Crystal record: CuC6F5 (Cmcm)

CuC6F5 was built from AgC6F5 (Cmcm) by replacing Ag by Cu.

How was it computed?
HSE06+D3: hybrid DFT (VASP), gave the structure
r2SCAN+D3(BJ): meta-GGA DFT (VASP), relaxed for itself
PET-MAD-S 1.6+D3(BJ): machine-learned potential, relaxed for itself

Computing times, on virtual CPUs of a shared Intel Xeon server
Method | k-points | One run
HSE06+D3 (VASP) | 2×2×3 | 6.5 min on 16 CPUs
r2SCAN+D3(BJ) (VASP) | 3×3×4 | 5.2 min on 4 CPUs
DD-r2SCANH (VASP) | 2×2×2 | 2.9 min on 12 CPUs
HSE06+BSE (VASP) | 3×3×4 | 18 min on 16 CPUs
PET-MAD-S 1.6+D3(BJ) | n/a | under 1 s on 1 CPU
One run is the wall time to compute the 24-atom cell from scratch, at fixed geometry with those k-points, plus any analysis of its bands, orbitals and charges, which differs between methods. One run of DD-r2SCANH (VASP) leaves out the run for its permittivity. Semilocal runs correct the energies, forces and stresses of HSE06+D3 (VASP) for a coarse k-mesh, and a single run's time leaves them out. The time of a method with +BSE in its name includes its semilocal bands and screening, but not the run whose gap it borrows.

A machine-learned potential finds that this structure, once disturbed, distorts and gains at least 6 meV per atom. The formation energy's elemental references include diamond-cubic C. HSE06+D3 (VASP): In tests on layered crystals, this functional mostly had a layer's own lattice within 1%, but put the layers 2 to 3% too far apart. The HSE06+D3 k-mesh is coarse, which can put its gap about 0.05 eV off.

Where are the atoms?
Orthorhombic, Cmcm (No. 63), with a = 10.240 Å, b = 11.085 Å, c = 5.364 Å
C 4c (0, 0.1331, 3/4), 4c (0, 0.6118, 1/4), 8g (0.3852, 0.2985, 1/4), 8g (0.3830, 0.1740, 1/4)
F 4c (0, 0.4919, 1/4), 8g (0.2707, 0.1130, 1/4), 8g (0.2686, 0.3538, 1/4)
Cu 4a (0, 0, 0)

What is known of its stability?
At 0 K, PET-MAD-S 1.6+D3(BJ) finds a vibration that is very soft or unstable.

What does the calculation predict?
Band gap (eV): HSE06+D3 gives 3.75, r2SCAN+D3(BJ) gives 2.49
Formation energy (eV/atom): r2SCAN+D3(BJ) gives −0.668, PET-MAD-S 1.6+D3(BJ) gives −0.687
Volume per atom (Å³): HSE06+D3 gives 12.69, r2SCAN+D3(BJ) gives 11.67, PET-MAD-S 1.6+D3(BJ) gives 12.10
Harmonic-mean electron mass (m_e): HSE06+D3 gives 1.564, r2SCAN+D3(BJ) gives 1.463
Harmonic-mean hole mass (m_e): HSE06+D3 gives 1.20

In HSE06+D3 the gap is indirect; the valence edge is mainly Cu d and C p. The hybrid DD-r2SCANH in the program VASP disagrees on the band gap, giving 5.30 eV. Excitons were added by the Bethe-Salpeter equation (HSE06+BSE, in VASP), on r2SCAN bands moved rigidly to the gap of HSE06+D3. In tests, such excitons' binding energies lay 10 to 90% above those of published calculations. The ions are held still. In a polar crystal their screening weakens the real binding, at times severalfold if it is well under 1 eV. The equation's k-mesh and limited bands can put its refractive index 5% off, or 10% near the absorption edge. HSE06's gap is often 1 to 3 eV too narrow in a wide-gap crystal, and about 1 eV in a thin film, which puts the excitons too low by as much, and an index up to 15% too high. In HSE06+BSE, the lowest direct exciton's binding energy is 1.45 eV, the lowest bright exciton's energy is 2.69 eV and the mean refractive index at 589 nm is 2.01. The binding energy counts from the smallest direct gap, and that exciton is bright.